ZrTa3Si2 (Fmm2)

This crystal was modelled from HfTa3Si2 (Fmm2) by replacing Hf by Zr.

r2SCAN: meta-GGA DFT, gave the structure
HSE06: hybrid DFT, relaxed for itself

Computing times, on virtual CPUs of a shared Intel Xeon server
Method | k-points | One run
r2SCAN | 9×9×9 | 93 s on 1 CPU
r2SCAN+SOC | 9×9×9 | 2.9 min on 2 CPUs
HSE06 | 7×7×7 | 1.8 min on 4 CPUs
One run is the wall time to compute the 6-atom cell from scratch, at fixed geometry with those k-points, plus any analysis of its bands, orbitals and charges, which differs between methods.

In a related crystal, the Drude plasma energy (mean over directions) still moved with a finer grid through the Fermi surface. The plasma energy is the unscreened one, from the bands' slopes on the Fermi surface, which was sampled on a fine grid of its own, and not on the k-mesh. It is not the plasmon's energy, which is shifted by transitions between bands. Among metals that have been measured, Drude fits to optical data mostly come within 10% of such values for simple and noble metals. They are up to about 40% lower for transition metals and their compounds, and lower still for strongly correlated ones. The mean over directions is a root mean square. Spin-orbit coupling can matter with Ta: in tests on metals with 5d elements, it lowered the plasma energy by 5% typically and 17% at most. The resistivity is only the part that phonons cause in a perfect, ordered crystal, by the Boltzmann equation with harmonic phonons and no thermal expansion. In tests, half of 74 compounds measured 1.1 to 2 times r2SCAN's value, or 1.2 to 2.1 times PBEsol's, in part from their defects. A quarter measured more, carbides often several times as much, and a few about a third less than was computed. Spin-orbit coupling is left out, and can matter with Ta: in tests with Ta, W, Re, Ir and Pt, leaving it out put the resistivity 4 to 36% low. The mean over directions is the inverse of the mean conductivity, and is near a polycrystal's value. HSE06 tends to make a metal's bands too wide and its moments too large, so a GGA is often nearer to measurement.

The crystal is orthorhombic (Fmm2). Its primitive cell in extended XYZ format, in Å:
6
Lattice="0 4.4609 4.3951 2.5577 0 4.3951 2.5577 4.4609 0" pbc="T T T"
Si 1.279 2.23 3.579
Si 3.837 6.691 7.974
Zr 2.558 4.461 0.001
Ta 2.558 4.461 2.855
Ta 2.558 5.902 5.786
Ta 2.558 3.02 5.786

Formation energy (eV/atom): r2SCAN gives −0.633, HSE06 gives −0.695
Volume per atom (Å³): r2SCAN gives 16.72, HSE06 gives 16.67
Resistivity from phonons at 300 K (mean over directions), in μΩ cm: r2SCAN gives 33.3
Drude plasma energy (mean over directions), in eV: r2SCAN gives 3.90

It has no band gap in r2SCAN, and the states at the Fermi level are mainly Ta d. It has none in HSE06 either.

At 0 K, r2SCAN finds no imaginary vibration in a supercell of 48 atoms.